Relaxed structures: SbO2

Films of SbO2 with (001) faces were cut to different thicknesses. Each has the bulk's composition, and bare surfaces. The in-plane lattice was held at the bulk's, and all atoms relaxed.

The (001) surface of SbO2 (C2/c), 9.1 Å film, relaxed in PBEsol (Quantum ESPRESSO):
21
Lattice="4.881 0 0 -2.4405 6.0425 0 0 0 21.1526" pbc="T T F"
O 1.974 0.553 6.253
O 0.473 4.036 6.435
Sb 1.149 2.23 6.834
O -0.37 1.286 7.548
Sb -0.868 5.055 7.59
O 2.21 2.68 8.381
O 0.397 5.837 9.01
Sb 3.647 1.633 9.302
O -0.385 3.431 9.381
O 0.224 0.623 10.171
Sb 1.004 4.299 10.576
O 2.665 1.932 10.982
O -0.385 5.167 11.772
Sb 1.207 0.922 11.851
O 0.397 2.761 12.143
O 2.21 5.918 12.772
O 2.071 1.269 13.605
Sb -0.868 3.542 13.562
Sb 3.59 0.325 14.318
O 0.473 4.562 14.717
O -0.466 2.002 14.9
